Relaxed structures: HfRhAl

In HfRhAl, one Al atom in 8 was replaced by Zn, In or Sn. All runs used one cell of 24 atoms, in which the atoms and the lattice relaxed.

HfRhAl (Pnma), relaxed in PBEsol:
{"group": "Pnma", "cell": {"a": 6.289, "b": 4.254, "c": 7.448}, "sites": [["Al", "4c", 0.1444, 0.25, 0.5627], ["Hf", "4c", 0.0253, 0.25, 0.1811], ["Rh", "4c", 0.2468, 0.25, 0.8891]]}

HfRhAl (Pnma), relaxed in HSE06:
{"group": "Pnma", "cell": {"a": 6.296, "b": 4.314, "c": 7.438}, "sites": [["Al", "4c", 0.1416, 0.75, 0.5615], ["Hf", "4c", 0.0273, 0.75, 0.1786], ["Rh", "4c", 0.2469, 0.75, 0.8879]]}

Zn substituting for Al in HfRhAl (Pnma), 1 in 8, relaxed in r2SCAN:
24
Lattice="-6.2932 4.279 0.0504 6.2932 4.279 -0.0504 0.0604 4.279 -7.4825" pbc="T T T"
Al 4.106 9.628 -7.051
Zn -2.16 9.628 -7.003
Rh 1.584 5.349 -6.648
Rh 1.627 9.628 -6.638
Hf -0.125 7.496 -6.145
Hf -0.125 11.76 -6.145
Hf 3.026 7.443 -5.122
Hf -3.267 7.533 -5.072
Rh -1.612 5.349 -4.56
Rh -1.541 9.628 -4.518
Al 0.895 5.349 -4.212
Al 0.961 9.628 -4.207
Al -0.859 3.222 -3.282
Al -0.859 7.475 -3.282
Rh 1.634 3.219 -2.921
Rh 1.634 7.479 -2.921
Hf 3.332 5.349 -2.418
Hf -2.96 5.349 -2.322
Hf 0.169 1.07 -1.362
Hf 0.173 5.349 -1.332
Rh -1.556 3.185 -0.864
Rh -1.556 7.513 -0.864
Al 2.249 3.204 -0.476
Al -4.044 3.214 -0.426

Zn substituting for Al in HfRhAl (Pnma), 1 in 8, relaxed in PBEsol:
24
Lattice="-6.2633 4.2476 0.0417 6.2633 4.2476 -0.0417 0.0498 4.2476 -7.4643" pbc="T T T"
Zn -2.164 9.557 -6.983
Al 4.09 9.557 -7.028
Rh 1.55 5.31 -6.633
Rh 1.614 9.557 -6.624
Hf -0.136 7.451 -6.126
Hf -0.136 11.664 -6.126
Hf 3.004 7.38 -5.111
Hf -3.259 7.487 -5.069
Rh -1.615 5.31 -4.553
Rh -1.532 9.557 -4.51
Al 0.888 5.31 -4.201
Al 0.969 9.557 -4.199
Al -0.867 3.2 -3.271
Al -0.867 7.419 -3.271
Rh 1.626 3.196 -2.913
Rh 1.626 7.423 -2.913
Hf 3.313 5.31 -2.403
Hf -2.945 5.31 -2.32
Hf 0.164 1.062 -1.367
Hf 0.168 5.31 -1.326
Rh -1.546 3.165 -0.86
Rh -1.546 7.454 -0.86
Al 2.231 3.176 -0.474
Al -4.032 3.195 -0.432

Zn substituting for Al in HfRhAl (Pnma), 1 in 8, relaxed in HSE06:
24
Lattice="-6.2783 4.3067 0.0308 6.2783 4.3067 -0.0308 0.0371 4.3067 -7.4606" pbc="T T T"
Zn -2.194 9.69 -6.995
Al 4.068 9.69 -7.022
Rh 1.542 5.383 -6.611
Rh 1.602 9.69 -6.614
Hf -0.153 7.547 -6.146
Hf -0.153 11.833 -6.146
Hf 2.987 7.503 -5.075
Hf -3.292 7.571 -5.044
Rh -1.603 5.383 -4.563
Rh -1.564 9.69 -4.506
Al 0.882 5.383 -4.186
Al 0.925 9.69 -4.191
Al -0.858 3.24 -3.283
Al -0.858 7.527 -3.283
Rh 1.616 3.236 -2.897
Rh 1.616 7.531 -2.897
Hf -2.945 5.383 -2.354
Hf 3.327 5.383 -2.407
Hf 0.173 1.077 -1.343
Hf 0.181 5.383 -1.316
Rh -1.546 3.202 -0.875
Rh -1.546 7.565 -0.875
Al 2.259 3.219 -0.463
Al -4.019 3.242 -0.432

In substituting for Al in HfRhAl (Pnma), 1 in 8, relaxed in r2SCAN:
24
Lattice="-6.3352 4.3052 0.0368 6.3352 4.3052 -0.0368 0.0439 4.3052 -7.5228" pbc="T T T"
Al 4.136 9.687 -7.08
In -2.219 9.687 -7.006
Rh 1.459 5.381 -6.69
Rh 1.628 9.687 -6.692
Hf -0.117 7.532 -6.181
Hf -0.117 11.841 -6.181
Hf -3.302 7.533 -5.067
Hf 3.033 7.536 -5.103
Rh -1.576 5.381 -4.608
Rh -1.551 9.687 -4.45
Al 0.931 5.381 -4.222
Al 0.95 9.687 -4.246
Al -0.862 3.249 -3.304
Al -0.862 7.514 -3.304
Rh 1.64 3.229 -2.928
Rh 1.64 7.534 -2.928
Hf -2.981 5.381 -2.424
Hf 3.343 5.381 -2.39
Hf 0.14 1.076 -1.409
Hf 0.199 5.381 -1.367
Rh -1.57 3.184 -0.892
Rh -1.57 7.579 -0.892
Al 2.245 3.237 -0.474
Al -4.091 3.221 -0.437

In substituting for Al in HfRhAl (Pnma), 1 in 8, relaxed in PBEsol:
24
Lattice="-6.3058 4.273 0.0362 6.3058 4.273 -0.0362 0.0431 4.273 -7.5043" pbc="T T T"
Al 4.122 9.614 -7.059
In -2.205 9.614 -6.989
Rh 1.453 5.341 -6.675
Rh 1.618 9.614 -6.676
Hf -0.119 7.479 -6.163
Hf -0.119 11.749 -6.163
Hf -3.287 7.48 -5.057
Hf 3.019 7.476 -5.094
Rh -1.574 5.341 -4.594
Rh -1.546 9.614 -4.444
Al 0.932 5.341 -4.214
Al 0.953 9.614 -4.238
Al -0.865 3.226 -3.293
Al -0.865 7.457 -3.293
Rh 1.635 3.205 -2.921
Rh 1.635 7.477 -2.921
Hf -2.968 5.341 -2.415
Hf 3.328 5.341 -2.383
Hf 0.141 1.068 -1.407
Hf 0.195 5.341 -1.361
Rh -1.558 3.159 -0.888
Rh -1.558 7.524 -0.888
Al 2.228 3.209 -0.475
Al -4.078 3.201 -0.439

In substituting for Al in HfRhAl (Pnma), 1 in 8, relaxed in HSE06:
24
Lattice="-6.314 4.332 0.0106 6.314 4.332 -0.0106 0.0128 4.332 -7.4999" pbc="T T T"
Al 4.097 9.747 -7.055
In -2.277 9.747 -6.991
Rh 1.387 5.415 -6.658
Rh 1.606 9.747 -6.659
Hf -0.155 7.593 -6.182
Hf -0.155 11.901 -6.182
Hf 2.992 7.586 -5.057
Hf -3.322 7.576 -5.046
Rh -1.578 5.415 -4.624
Rh -1.56 9.747 -4.446
Al 0.903 5.415 -4.197
Al 0.927 9.747 -4.224
Al -0.866 3.269 -3.304
Al -0.866 7.561 -3.304
Rh 1.62 3.25 -2.9
Rh 1.62 7.58 -2.9
Hf -2.966 5.415 -2.447
Hf 3.337 5.415 -2.382
Hf 0.14 1.083 -1.398
Hf 0.208 5.415 -1.342
Rh -1.562 3.215 -0.898
Rh -1.562 7.615 -0.898
Al 2.25 3.257 -0.458
Al -4.064 3.241 -0.448

Sn substituting for Al in HfRhAl (Pnma), 1 in 8, relaxed in r2SCAN:
24
Lattice="-6.3678 4.2962 -0.0537 6.3678 4.2962 0.0537 -0.0636 4.2962 -7.5067" pbc="T T T"
Sn -2.313 9.666 -7.017
Al 3.991 9.666 -6.975
Rh 1.414 5.37 -6.692
Rh 1.445 9.666 -6.678
Hf -0.209 7.478 -6.167
Hf -0.209 11.855 -6.167
Hf -3.375 7.496 -5.11
Hf 2.993 7.54 -5.056
Rh -1.594 5.37 -4.6
Rh -1.547 9.666 -4.516
Al 0.92 5.37 -4.216
Al 0.928 9.666 -4.213
Al -0.907 3.231 -3.293
Al -0.907 7.509 -3.293
Rh 1.616 3.224 -2.891
Rh 1.616 7.517 -2.891
Hf -3.037 5.37 -2.453
Hf 3.357 5.37 -2.352
Hf 0.094 1.074 -1.395
Hf 0.159 5.37 -1.401
Rh -1.633 3.166 -0.888
Rh -1.633 7.574 -0.888
Al -4.15 3.189 -0.491
Al 2.218 3.255 -0.437

Sn substituting for Al in HfRhAl (Pnma), 1 in 8, relaxed in PBEsol:
24
Lattice="-6.3326 4.27 -0.0118 6.3326 4.27 0.0118 -0.014 4.27 -7.4846" pbc="T T T"
Sn -2.231 9.607 -6.981
Al 4.052 9.607 -6.984
Rh 1.471 5.337 -6.684
Rh 1.526 9.607 -6.668
Hf -0.149 7.437 -6.136
Hf -0.149 11.778 -6.136
Hf -3.325 7.459 -5.078
Hf 3.007 7.486 -5.066
Rh -1.596 5.337 -4.563
Rh -1.555 9.607 -4.467
Al 0.931 5.337 -4.217
Al 0.936 9.607 -4.222
Al -0.903 3.216 -3.276
Al -0.903 7.459 -3.276
Rh 1.612 3.203 -2.91
Rh 1.612 7.472 -2.91
Hf -3.025 5.337 -2.419
Hf 3.33 5.337 -2.353
Hf 0.109 1.067 -1.399
Hf 0.173 5.337 -1.386
Rh -1.591 3.15 -0.867
Rh -1.591 7.525 -0.867
Al -4.121 3.178 -0.479
Al 2.211 3.227 -0.468

Sn substituting for Al in HfRhAl (Pnma), 1 in 8, relaxed in HSE06:
24
Lattice="-6.367 4.3056 -0.1318 6.367 4.3056 0.1318 -0.1558 4.3056 -7.494" pbc="T T T"
Sn -2.446 9.688 -7.028
Al 3.862 9.688 -6.897
Rh 1.29 5.382 -6.663
Rh 1.303 9.688 -6.652
Hf -0.329 7.497 -6.212
Hf -0.329 11.878 -6.212
Hf -3.441 7.51 -5.103
Hf 2.926 7.56 -4.972
Rh -1.597 5.382 -4.632
Rh -1.549 9.688 -4.57
Al 0.884 5.382 -4.198
Al 0.894 9.688 -4.189
Al -0.911 3.232 -3.315
Al -0.911 7.532 -3.315
Rh 1.598 3.229 -2.816
Rh 1.598 7.535 -2.816
Hf -3.029 5.382 -2.496
Hf 3.365 5.382 -2.319
Hf 0.08 1.076 -1.388
Hf 0.142 5.382 -1.403
Rh -1.672 3.178 -0.93
Rh -1.672 7.586 -0.93
Al -4.146 3.189 -0.502
Al 2.221 3.27 -0.37
